Relaxed structures: Pb2TiO4

In Pb2TiO4 at 12 GPa, every Ti atom was replaced by Zr, Sn or Hf. Each began in the structure of Pb2TiO4, and the atoms and the lattice relaxed at 12 GPa within its symmetry.

Pb2TiO4 (I4/mmm), at 12 GPa, relaxed in TPSS (VASP):
{"group": "I4/mmm", "cell": {"a": 3.818, "c": 12.511}, "sites": [["O", "4c", 0, 0.5, 0], ["O", "4e", 0, 0, 0.1586], ["Pb", "4e", 0, 0, 0.3505], ["Ti", "2a", 0, 0, 0]]}

Pb2TiO4 (I4/mmm), at 12 GPa, relaxed in LDA (SIESTA):
{"group": "I4/mmm", "cell": {"a": 3.774, "c": 12.501}, "sites": [["O", "4c", 0, 0.5, 0], ["O", "4e", 0, 0, 0.157], ["Pb", "4e", 0, 0, 0.3499], ["Ti", "2a", 0, 0, 0]]}

Pb2ZrO4 (I4/mmm), at 12 GPa, relaxed in HSE06 (VASP):
{"group": "I4/mmm", "cell": {"a": 4.034, "c": 12.504}, "sites": [["O", "4c", 0, 0.5, 0], ["O", "4e", 0, 0, 0.1673], ["Pb", "4e", 0, 0, 0.349], ["Zr", "2a", 0, 0, 0]]}

Pb2ZrO4 (I4/mmm), at 12 GPa, relaxed in PBEsol (ABINIT):
{"group": "I4/mmm", "cell": {"a": 4.018, "c": 12.477}, "sites": [["O", "4c", 0, 0.5, 0], ["O", "4e", 0, 0, 0.1672], ["Pb", "4e", 0, 0, 0.3499], ["Zr", "2a", 0, 0, 0]]}

Pb2ZrO4 (I4/mmm), at 12 GPa, relaxed in r2SCAN (VASP):
{"group": "I4/mmm", "cell": {"a": 4.039, "c": 12.547}, "sites": [["O", "4c", 0, 0.5, 0], ["O", "4e", 0, 0, 0.1673], ["Pb", "4e", 0, 0, 0.3491], ["Zr", "2a", 0, 0, 0]]}

Pb2ZrO4 (I4/mmm), at 12 GPa, relaxed in TPSS (VASP):
{"group": "I4/mmm", "cell": {"a": 4.038, "c": 12.509}, "sites": [["O", "4c", 0, 0.5, 0], ["O", "4e", 0, 0, 0.1676], ["Pb", "4e", 0, 0, 0.3507], ["Zr", "2a", 0, 0, 0]]}

Pb2ZrO4 (I4/mmm), at 12 GPa, relaxed in LDA (SIESTA):
{"group": "I4/mmm", "cell": {"a": 3.996, "c": 12.471}, "sites": [["O", "4c", 0, 0.5, 0], ["O", "4e", 0, 0, 0.1665], ["Pb", "4e", 0, 0, 0.3503], ["Zr", "2a", 0, 0, 0]]}

Pb2SnO4 (I4/mmm), at 12 GPa, relaxed in HSE06 (VASP):
{"group": "I4/mmm", "cell": {"a": 3.961, "c": 12.507}, "sites": [["O", "4c", 0, 0.5, 0], ["O", "4e", 0, 0, 0.164], ["Pb", "4e", 0, 0, 0.3492], ["Sn", "2a", 0, 0, 0]]}

Pb2SnO4 (I4/mmm), at 12 GPa, relaxed in PBEsol (ABINIT):
{"group": "I4/mmm", "cell": {"a": 3.961, "c": 12.481}, "sites": [["O", "4c", 0, 0.5, 0], ["O", "4e", 0, 0, 0.1647], ["Pb", "4e", 0, 0, 0.3498], ["Sn", "2a", 0, 0, 0]]}

Pb2SnO4 (I4/mmm), at 12 GPa, relaxed in r2SCAN (VASP):
{"group": "I4/mmm", "cell": {"a": 3.964, "c": 12.553}, "sites": [["O", "4c", 0, 0.5, 0], ["O", "4e", 0, 0, 0.1639], ["Pb", "4e", 0, 0, 0.349], ["Sn", "2a", 0, 0, 0]]}

Pb2SnO4 (I4/mmm), at 12 GPa, relaxed in TPSS (VASP):
{"group": "I4/mmm", "cell": {"a": 3.966, "c": 12.512}, "sites": [["O", "4c", 0, 0.5, 0], ["O", "4e", 0, 0, 0.1647], ["Pb", "4e", 0, 0, 0.3504], ["Sn", "2a", 0, 0, 0]]}

Pb2SnO4 (I4/mmm), at 12 GPa, relaxed in LDA (SIESTA):
{"group": "I4/mmm", "cell": {"a": 3.946, "c": 12.46}, "sites": [["O", "4c", 0, 0.5, 0], ["O", "4e", 0, 0, 0.1646], ["Pb", "4e", 0, 0, 0.3506], ["Sn", "2a", 0, 0, 0]]}

Pb2HfO4 (I4/mmm), at 12 GPa, relaxed in HSE06 (VASP):
{"group": "I4/mmm", "cell": {"a": 4.002, "c": 12.508}, "sites": [["Hf", "2a", 0, 0, 0], ["O", "4c", 0, 0.5, 0], ["O", "4e", 0, 0, 0.1657], ["Pb", "4e", 0, 0, 0.3488]]}

Pb2HfO4 (I4/mmm), at 12 GPa, relaxed in PBEsol (ABINIT):
{"group": "I4/mmm", "cell": {"a": 3.988, "c": 12.489}, "sites": [["Hf", "2a", 0, 0, 0], ["O", "4c", 0, 0.5, 0], ["O", "4e", 0, 0, 0.1656], ["Pb", "4e", 0, 0, 0.3494]]}

Pb2HfO4 (I4/mmm), at 12 GPa, relaxed in r2SCAN (VASP):
{"group": "I4/mmm", "cell": {"a": 4.001, "c": 12.553}, "sites": [["Hf", "2a", 0, 0, 0], ["O", "4c", 0, 0.5, 0], ["O", "4e", 0, 0, 0.1654], ["Pb", "4e", 0, 0, 0.3487]]}

Pb2HfO4 (I4/mmm), at 12 GPa, relaxed in TPSS (VASP):
{"group": "I4/mmm", "cell": {"a": 4.006, "c": 12.516}, "sites": [["Hf", "2a", 0, 0, 0], ["O", "4c", 0, 0.5, 0], ["O", "4e", 0, 0, 0.1661], ["Pb", "4e", 0, 0, 0.3502]]}

Pb2HfO4 (I4/mmm), at 12 GPa, relaxed in LDA (SIESTA):
{"group": "I4/mmm", "cell": {"a": 3.964, "c": 12.473}, "sites": [["Hf", "2a", 0, 0, 0], ["O", "4c", 0, 0.5, 0], ["O", "4e", 0, 0, 0.1649], ["Pb", "4e", 0, 0, 0.3499]]}
